Relaxed structures: HfTi3O8

In HfTi3O8, every Ti atom was replaced by Ge, Zr or Sn. Each began in the structure of HfTi3O8, and the atoms and the lattice relaxed within its symmetry.

HfTi3O8 (Pmmm), unstable to distortion according to a learned potential, relaxed in PBE (VASP):
{"group": "Pmmm", "cell": {"a": 3.045, "b": 6.636, "c": 6.656}, "sites": [["Hf", "1h", 0.5, 0.5, 0.5], ["O", "2m", 0, 0.1939, 0], ["O", "2n", 0, 0.2947, 0.5], ["O", "2s", 0.5, 0, 0.3049], ["O", "2t", 0.5, 0.5, 0.1872], ["Ti", "1b", 0.5, 0, 0], ["Ti", "1c", 0, 0, 0.5], ["Ti", "1e", 0, 0.5, 0]]}

HfSn3O8 (Pmmm), relaxed in PBE (VASP):
{"group": "Pmmm", "cell": {"a": 3.232, "b": 6.84, "c": 6.867}, "sites": [["Hf", "1h", 0.5, 0.5, 0.5], ["O", "2m", 0, 0.1937, 0], ["O", "2n", 0, 0.3069, 0.5], ["O", "2s", 0.5, 0, 0.3059], ["O", "2t", 0.5, 0.5, 0.1945], ["Sn", "1b", 0.5, 0, 0], ["Sn", "1c", 0, 0, 0.5], ["Sn", "1e", 0, 0.5, 0]]}

HfZr3O8 (Pmmm), held on the lattice of HfTi3O8, relaxed in PBE (VASP):
{"group": "Pmmm", "cell": {"a": 3.045, "b": 6.636, "c": 6.656}, "sites": [["Hf", "1h", 0.5, 0.5, 0.5], ["O", "2m", 0, 0.1986, 0], ["O", "2n", 0, 0.3028, 0.5], ["O", "2s", 0.5, 0, 0.3013], ["O", "2t", 0.5, 0.5, 0.2], ["Zr", "1b", 0.5, 0, 0], ["Zr", "1c", 0, 0, 0.5], ["Zr", "1e", 0, 0.5, 0]]}
